Relaxed structures: RbNaS

Films of RbNaS with (100) faces were cut to different thicknesses. Each has the bulk's composition, and bare surfaces. The in-plane lattice was held at the bulk's, and all atoms relaxed.

RbNaS (P4/nmm), relaxed in HSE06 (VASP):
{"group": "P4/nmm", "origin": 2, "cell": {"a": 4.704, "c": 7.588}, "sites": [["Na", "2a", 0.25, 0.75, 0], ["Rb", "2c", 0.25, 0.25, 0.6498], ["S", "2c", 0.25, 0.25, 0.2057]]}

The (100) surface of RbNaS (P4/nmm), 4.7 Å film, relaxed in HSE06 (VASP):
6
Lattice="4.704 0 0 0 7.5876 0 0 0 15.3253" pbc="T T F"
Rb 0 4.58 6.103
Na 2.352 0.641 6.747
S 0 1.773 7.405
S 2.352 5.814 7.921
Na 0 6.946 8.579
Rb 2.352 3.008 9.222

The (100) surface of RbNaS (P4/nmm), 4.7 Å film, relaxed in PBEsol (VASP):
6
Lattice="4.6505 0 0 0 7.5412 0 0 0 15.3253" pbc="T T F"
Rb 0 4.499 6.065
Na 2.325 0.673 6.768
S 0 1.794 7.516
S 2.325 5.747 7.809
Na 0 6.868 8.558
Rb 2.325 3.042 9.26

The (100) surface of RbNaS (P4/nmm), 4.7 Å film, relaxed in r2SCAN (VASP):
6
Lattice="4.6943 0 0 0 7.5398 0 0 0 15.3253" pbc="T T F"
Rb 0 4.581 6.09
Na 2.347 0.641 6.734
S 0 1.757 7.374
S 2.347 5.782 7.952
Na 0 6.899 8.591
Rb 2.347 2.959 9.235

The (100) surface of RbNaS (P4/nmm), 7.0 Å film, relaxed in HSE06 (VASP):
9
Lattice="4.704 0 0 0 7.5876 0 0 0 17.6507" pbc="T T F"
Na 2.352 0.429 6.247
S 0 1.518 6.575
Rb 0 4.741 6.628
Rb 2.352 2.513 8.825
S 2.352 5.875 8.825
Na 0 7.502 8.825
Rb 0 4.741 11.023
S 0 1.518 11.076
Na 2.352 0.429 11.403

The (100) surface of RbNaS (P4/nmm), 7.0 Å film, relaxed in PBEsol (VASP):
9
Lattice="4.6505 0 0 0 7.5412 0 0 0 17.6507" pbc="T T F"
Na 2.325 0.414 6.246
S 0 1.533 6.604
Rb 0 4.707 6.661
Rb 2.325 2.497 8.825
S 2.325 5.825 8.825
Na 0 7.457 8.825
S 0 1.533 11.047
Rb 0 4.707 10.99
Na 2.325 0.414 11.404

The (100) surface of RbNaS (P4/nmm), 7.0 Å film, relaxed in r2SCAN (VASP):
9
Lattice="4.6943 0 0 0 7.5398 0 0 0 17.6507" pbc="T T F"
Na 2.347 0.382 6.334
S 0 1.504 6.586
Rb 0 4.721 6.599
Rb 2.347 2.528 8.825
S 2.347 5.882 8.825
Na 0 7.458 8.825
S 0 1.504 11.065
Rb 0 4.721 11.052
Na 2.347 0.382 11.316

The (100) surface of RbNaS (P4/nmm), 9.3 Å film, relaxed in HSE06 (VASP):
12
Lattice="4.704 0 0 0 7.5876 0 0 0 19.976" pbc="T T F"
Na 2.352 0.65 6.472
Rb 0 4.993 6.482
S 0 1.853 6.779
S 2.352 6.143 8.565
Na 0 0.084 8.837
Rb 2.352 2.764 8.989
Rb 0 4.824 10.987
Na 2.352 7.504 11.139
S 0 1.444 11.411
S 2.352 5.734 13.197
Rb 2.352 2.595 13.494
Na 0 6.937 13.504

The (100) surface of RbNaS (P4/nmm), 9.3 Å film, relaxed in PBEsol (VASP):
12
Lattice="4.6505 0 0 0 7.5412 0 0 0 19.976" pbc="T T F"
Na 2.325 0.629 6.484
Rb 0 4.956 6.522
S 0 1.858 6.824
S 2.325 6.084 8.574
Na 0 0.078 8.852
Rb 2.325 2.754 9.003
Rb 0 4.787 10.973
Na 2.325 7.463 11.124
S 0 1.457 11.402
S 2.325 5.683 13.152
Rb 2.325 2.585 13.454
Na 0 6.912 13.492

The (100) surface of RbNaS (P4/nmm), 9.3 Å film, relaxed in r2SCAN (VASP):
12
Lattice="4.6943 0 0 0 7.5398 0 0 0 19.976" pbc="T T F"
Na 2.347 0.653 6.495
Rb 0 4.995 6.466
S 0 1.853 6.792
S 2.347 6.127 8.573
Na 0 0.096 8.849
Rb 2.347 2.758 9.012
Rb 0 4.782 10.964
Na 2.347 7.443 11.127
S 0 1.413 11.403
S 2.347 5.687 13.184
Rb 2.347 2.545 13.51
Na 0 6.887 13.481

The (100) surface of RbNaS (P4/nmm), 11.6 Å film, relaxed in HSE06 (VASP):
15
Lattice="4.704 0 0 0 7.5876 0 0 0 22.3014" pbc="T T F"
Na 2.352 0.462 6.345
Rb 0 4.785 6.539
S 0 1.613 6.622
S 2.352 5.95 8.682
Na 0 7.527 8.759
Rb 2.352 2.589 8.898
S 0 1.424 11.151
Rb 0 4.862 11.151
Na 2.352 7.474 11.151
Rb 2.352 2.589 13.403
Na 0 7.527 13.543
S 2.352 5.95 13.619
S 0 1.613 15.679
Rb 0 4.785 15.763
Na 2.352 0.462 15.956

The (100) surface of RbNaS (P4/nmm), 11.6 Å film, relaxed in PBEsol (VASP):
15
Lattice="4.6505 0 0 0 7.5412 0 0 0 22.3014" pbc="T T F"
Na 2.325 0.45 6.363
Rb 0 4.756 6.598
S 0 1.627 6.675
S 2.325 5.896 8.705
Na 0 7.48 8.784
Rb 2.325 2.577 8.92
S 0 1.438 11.151
Rb 0 4.813 11.151
Na 2.325 7.425 11.151
Rb 2.325 2.577 13.381
Na 0 7.48 13.518
S 2.325 5.896 13.596
S 0 1.627 15.626
Rb 0 4.756 15.703
Na 2.325 0.45 15.939

The (100) surface of RbNaS (P4/nmm), 11.6 Å film, relaxed in r2SCAN (VASP):
15
Lattice="4.6943 0 0 0 7.5398 0 0 0 22.3014" pbc="T T F"
Na 2.347 0.448 6.355
Rb 0 4.772 6.522
S 0 1.596 6.627
S 2.347 5.929 8.686
Na 0 7.468 8.765
Rb 2.347 2.575 8.899
S 0 1.405 11.151
Rb 0 4.827 11.151
Na 2.347 7.434 11.151
Rb 2.347 2.575 13.403
Na 0 7.468 13.536
S 2.347 5.929 13.616
S 0 1.596 15.674
Rb 0 4.772 15.779
Na 2.347 0.448 15.946
